Relaxed structures: SnSi4C2Ge3

One point defect at a time was put into SnSi4C2Ge3: C vacancy (next to 2 Si); Si vacancy (site 3 of 4); Ge interstitial. The perfect cell has 30 atoms. Its lattice was held, and the atoms relaxed.

A neutral C vacancy (next to 2 Si) in SnSi4C2Ge3 (Cm), 30-atom cell, relaxed in r2SCAN (doubtful: the result may have an error that comes from the set-up or the analysis):
29
Lattice="6.1096 -5.4899 0.004 6.1096 5.4899 0.004 -4.4382 0 7.8332" pbc="T T T"
Ge 6.78 3.66 1.144
Ge 6.762 -3.705 1.185
Ge 6.762 0.045 1.185
Si 9.066 -0.011 1.847
Si 2.956 1.841 1.843
Si 2.981 -1.83 1.85
C 3.431 -3.71 2.686
C 3.431 0.05 2.686
C 3.395 3.66 2.746
Si 5.282 -3.672 3.024
Si 5.282 0.012 3.024
Si 5.288 3.66 3.022
Ge -0.115 -0.009 4.317
Ge 5.994 1.839 4.321
Ge 5.813 -1.83 4.374
Sn 2.338 3.66 4.739
Sn 2.509 -3.672 4.752
Sn 2.509 0.012 4.752
C -3.215 -0.056 5.946
C 2.894 1.886 5.95
Si 4.003 -1.83 6.141
Si -1.369 -0.005 6.32
Si 4.741 1.835 6.324
Ge 5.514 -0.126 7.446
Ge -0.595 1.956 7.442
Ge -0.408 -1.83 7.523
Si 1.849 1.863 7.528
Si 1.849 5.456 7.528
Si 2.023 -1.83 7.666

A neutral C vacancy (next to 2 Si) in SnSi4C2Ge3 (Cm), 30-atom cell, relaxed in PBEsol (doubtful: the result may have an error that comes from the set-up or the analysis):
29
Lattice="6.096 -5.4692 0.0089 6.096 5.4692 0.0089 -4.422 0 7.8169" pbc="T T T"
Ge 6.776 3.646 1.146
Ge 6.753 -3.688 1.184
Ge 6.753 0.042 1.184
Si 2.985 -1.823 1.872
Si 9.053 -0.013 1.865
Si 2.957 1.836 1.856
C 3.415 -3.691 2.682
C 3.415 0.045 2.682
C 3.379 3.646 2.743
Si 5.266 -3.653 3.018
Si 5.266 0.007 3.018
Si 5.27 3.646 3.012
Ge -0.109 -0.008 4.313
Ge 5.987 1.831 4.322
Ge 5.806 -1.823 4.391
Sn 2.508 -3.647 4.748
Sn 2.508 0.001 4.748
Sn 2.342 3.646 4.73
C -3.207 -0.053 5.922
C 2.889 1.876 5.931
Si 4.005 -1.823 6.138
Si -1.366 0.002 6.317
Si 4.73 1.822 6.326
Ge 5.509 -0.151 7.441
Ge -0.587 1.974 7.432
Ge -0.398 -1.823 7.521
Si 1.849 1.855 7.506
Si 1.849 5.437 7.506
Si 2.031 -1.823 7.623

A neutral Si vacancy (site 3 of 4) in SnSi4C2Ge3 (Cm), 30-atom cell, relaxed in r2SCAN (doubtful: the result may have an error that comes from the set-up or the analysis):
29
Lattice="6.1096 -5.4899 0.004 6.1096 5.4899 0.004 -4.4382 0 7.8332" pbc="T T T"
Ge 6.742 -3.611 1.148
Ge 6.742 -0.048 1.148
Ge 6.792 3.66 1.156
Si 9.056 -0.048 1.839
Si 2.947 1.878 1.835
Si 2.951 -1.83 1.859
C 3.39 -3.664 2.705
C 3.39 0.004 2.705
C 3.37 3.66 2.757
Si 5.243 -3.613 3.047
Si 5.243 -0.047 3.047
Si 5.261 3.66 3.018
Ge -0.189 0.029 4.271
Ge 5.92 1.801 4.275
Ge 5.792 -1.83 4.563
Sn 2.378 -3.655 4.718
Sn 2.378 -0.005 4.718
Sn 2.358 3.66 4.79
C 2.731 -1.83 5.792
C -3.214 0.027 5.96
C 2.896 1.803 5.964
Si -1.364 0.125 6.315
Si 4.745 1.705 6.319
Ge 5.609 -0.349 7.423
Ge -0.5 2.179 7.419
Ge -0.494 -1.83 7.519
Si 1.956 -1.83 7.456
Si -4.222 -0.006 7.569
Si 1.887 1.836 7.573

A neutral Si vacancy (site 3 of 4) in SnSi4C2Ge3 (Cm), 30-atom cell, relaxed in PBEsol (doubtful: the result may have an error that comes from the set-up or the analysis):
29
Lattice="6.096 -5.4692 0.0089 6.096 5.4692 0.0089 -4.422 0 7.8169" pbc="T T T"
Ge 6.738 -3.593 1.159
Ge 6.738 -0.053 1.159
Ge 6.782 3.646 1.153
Si 2.956 1.864 1.845
Si 2.961 -1.823 1.862
Si 9.052 -0.041 1.854
C 3.384 -3.652 2.691
C 3.384 0.005 2.691
C 3.348 3.646 2.757
Si 5.238 3.646 3.004
Si 5.234 -3.558 3.055
Si 5.234 -0.089 3.055
Ge -0.182 0.038 4.262
Ge 5.914 1.785 4.271
Sn 2.386 -3.645 4.699
Ge 5.662 -1.823 4.726
Sn 2.386 -0.001 4.699
Sn 2.302 3.646 4.777
C 2.84 -1.823 5.757
C -3.206 0.025 5.936
C 2.89 1.798 5.945
Si -1.362 0.122 6.31
Si 4.734 1.701 6.319
Si 2.014 -1.823 7.41
Ge 5.583 -0.372 7.402
Ge -0.513 2.195 7.393
Ge -0.452 -1.823 7.501
Si -4.221 0.002 7.535
Si 1.875 1.821 7.544

A neutral Ge interstitial in SnSi4C2Ge3 (Cm), 30-atom cell, relaxed in r2SCAN:
31
Lattice="6.1096 -5.4899 0.004 6.1096 5.4899 0.004 -4.4382 0 7.8332" pbc="T T T"
Ge 6.866 -3.609 1.183
Ge 6.892 0.014 1.232
Ge 6.675 3.799 1.152
Si 2.842 -3.223 1.624
Ge 2.893 -0.993 1.785
Si 9.196 -0.301 2.009
Si 3.056 1.981 1.976
C 3.556 0.435 2.949
C 3.515 3.583 2.884
C 3.591 -4.24 2.967
Si 5.404 -3.752 3.051
Si 5.406 0.098 3.096
Si 5.4 3.655 3.148
Ge 5.936 -1.837 4.29
Ge 0 0.012 4.379
Ge 6.078 1.849 4.443
Sn 2.517 -3.671 4.826
Sn 2.414 3.669 4.849
Sn 2.53 0.074 4.892
C 3.004 -1.81 5.995
C -3.165 0.004 6.016
C 2.96 1.9 6.09
Si -1.31 0.09 6.329
Si 4.847 -1.817 6.366
Si 4.798 1.889 6.477
Ge -0.397 -1.696 7.466
Si 1.895 -5.39 7.576
Si 1.986 -1.782 7.608
Ge 5.629 0.019 7.588
Ge -0.443 1.863 7.596
Si 1.974 1.866 7.691

A neutral Ge interstitial in SnSi4C2Ge3 (Cm), 30-atom cell, relaxed in PBEsol:
31
Lattice="6.096 -5.4692 0.0089 6.096 5.4692 0.0089 -4.422 0 7.8169" pbc="T T T"
Ge 6.871 -3.592 1.175
Ge 6.892 0.009 1.247
Ge 6.643 3.816 1.168
Si 2.795 -3.248 1.546
Ge 2.886 -0.994 1.769
Si 9.187 -0.334 2.03
Si 3.054 1.956 1.996
C 3.567 -4.225 2.932
C 3.51 3.546 2.912
Si 5.375 -3.731 3.007
C 3.55 0.412 2.962
Si 5.399 0.098 3.105
Si 5.391 3.628 3.174
Ge 5.931 -1.844 4.279
Ge 0.008 0.034 4.358
Ge 6.063 1.833 4.491
Sn 2.52 -3.645 4.79
Sn 2.535 0.08 4.896
Sn 2.408 3.651 4.853
C 3.007 -1.803 5.966
C -3.157 0.011 5.978
C 2.954 1.899 6.095
Si -1.31 0.117 6.298
Si 4.844 -1.82 6.354
Si 4.776 1.896 6.537
Si 1.897 -5.35 7.538
Ge -0.366 -1.646 7.451
Si 2.009 -1.769 7.579
Ge 5.626 0.004 7.594
Ge -0.432 1.855 7.607
Si 1.984 1.866 7.699
